Orthorhombic Ca3SO5 from first principles

This crystal was derived from CaO2 (Immm) by replacing 16.7% of the O by S in an ordered pattern.

We optimised the atoms and lattice with plane-wave HSE06 in our DFT code, keeping the symmetry. We then ran RPA@r2SCAN (VASP) on the result. For comparison we relaxed it with r2SCAN (our DFT code).

Computing times, on virtual CPUs of a shared AMD EPYC server
Method | k-points | One run
HSE06 (our DFT code) | 6×6×6 | 92 s on 2 CPUs
r2SCAN (our DFT code) | 6×6×6 | 49 s on 1 CPU
HISS (our DFT code) | 4×4×4 | 1.7 min on 1 CPU
RPA@r2SCAN (VASP) | n/a | not given
One run is the wall time to compute the 9-atom cell from scratch, at fixed geometry with those k-points, plus any analysis of its bands, orbitals and charges, which differs between methods. Semilocal runs correct the energies, forces and stresses of HISS (our DFT code) for a coarse k-mesh, and a single run's time leaves them out. The RPA's time for a cell covers about twenty starts of its program, on the primitive cell and several k-meshes, which count as one run.

An atom moved by 2.0 Å as the cell relaxed, so its bonds may not be those that it was built with. The formation energy's elemental references include the S8 molecule. The RPA's numerical error is about 5 meV per atom in a crystal with a clear gap and 15 in one without, or at times three times that, so it doesn't resolve smaller differences.

The crystal is orthorhombic (Imm2). Its primitive cell in POSCAR format:
Ca3SO5
1.0
0 -4.3844 0
0 0 4.5792
-6.4892 -2.1922 2.2896
S O Ca
1 5 3
Direct
0.9041 0.5 0
0.0543 0.832 0.336
0.3903 0.168 0.664
0.7333 0.177 0.646
0.2942 0.5 0
0.3794 0.823 0.354
0.4702 0 0
0.202 0.3149 0.3702
0.5722 0.6851 0.6298

Property | HSE06 | r2SCAN | RPA@r2SCAN
Band gap (eV) | 3.38 | 2.33 | n/a
Formation energy (eV/atom) | −1.894 | −2.059 | −2.097
Volume per atom (Å³) | 14.48 | 14.35 | n/a
Bulk modulus (GPa) | 74 | 77 | n/a
Harmonic-mean electron mass (m_e) | n/a | 0.555 | n/a
Shear modulus (GPa) | 33 | 36 | n/a

In HSE06 the gap is indirect. The hybrid HISS in our DFT code disagrees on the band gap, giving 4.23 eV.

At 0 K, PBEsol in our DFT code finds no imaginary vibration at the zone centre.